Computed properties of TiSe3 (Cmcm)

This crystal was built from TiS3 (Cmcm) by replacing S by Se.

VASP relaxed the cell in r2SCAN+D3(BJ), with PBE PAW potentials (Ti_sv, Se), a 520 eV cutoff, Gaussian smearing of 0.1 eV. That geometry also served for LDA (GPAW). A copy was also relaxed with rev-vdW-DF2 (VASP) and vdW-DF3-opt1 (Quantum ESPRESSO).

Computing times, on virtual CPUs of a shared Intel Xeon server
Method | k-points | One run
r2SCAN+D3(BJ) (VASP) | 10×7×7 | not given
r2SCAN+D3(BJ) (GPAW) | 10×7×7 | 11 min on 8 CPUs
rev-vdW-DF2 (VASP) | 10×7×7 | not given
LDA (GPAW) | 10×7×7 | 8.3 min on 4 CPUs
vdW-DF3-opt1 (Quantum ESPRESSO) | 10×7×7 | not given
r2SCAN+rVV10 (VASP) | 10×7×7 | not given
HSE06+D3(BJ) (VASP) | 10×6×6 | not given
One run is the wall time to compute the 8-atom cell from scratch, at fixed geometry with those k-points, plus any analysis of its bands, orbitals and charges, which differs between methods. HSE06+D3(BJ) (VASP) takes its exact exchange from every second k-point along each axis.

vdW-DF3-opt1 is a nonlocal van der Waals functional of the third generation, whose exchange and kernel were fitted together to molecular dimers. The density of states is a broadened average over interpolated bands, and can be 20% or more from the value at the Fermi level itself.

Property | r2SCAN+D3(BJ) | rev-vdW-DF2 | LDA | vdW-DF3-opt1
Formation energy (eV/atom) | −0.962 | −0.858 | n/a | −0.871
Volume per atom (Å³) | 21.88 | 21.54 | n/a | 21.13
Density of states at E_F (states/eV per atom) | 0.06 | 0.24 | 0.18 | 0.24
Highest phonon at Γ (cm⁻¹) | n/a | 314 | n/a | n/a

It has no band gap in r2SCAN+D3(BJ), and the states at the Fermi level are mainly Se p and Ti d. The tight-binding model GFN1-xTB disagrees on the volume per atom, giving 18.64 Å³.

At 0 K, rev-vdW-DF2 finds almost no stiffness against one strain.

The crystal is orthorhombic (Cmcm). Its primitive cell in JSON:
{"lattice_angstrom": [[0.0, 0.0, -3.5496], [-5.312, 0.0, 0.0], [-2.656, 9.2819, 0.0]], "species": ["Se", "Se", "Se", "Se", "Se", "Se", "Ti", "Ti"], "fractional": [[0.75, 0.2745, 0.4509], [0.25, 0.7255, 0.5491], [0.75, 0.8715, 0.8208], [0.25, 0.1285, 0.1792], [0.25, 0.6923, 0.1792], [0.75, 0.3077, 0.8208], [0.75, 0.8269, 0.3461], [0.25, 0.1731, 0.6539]]}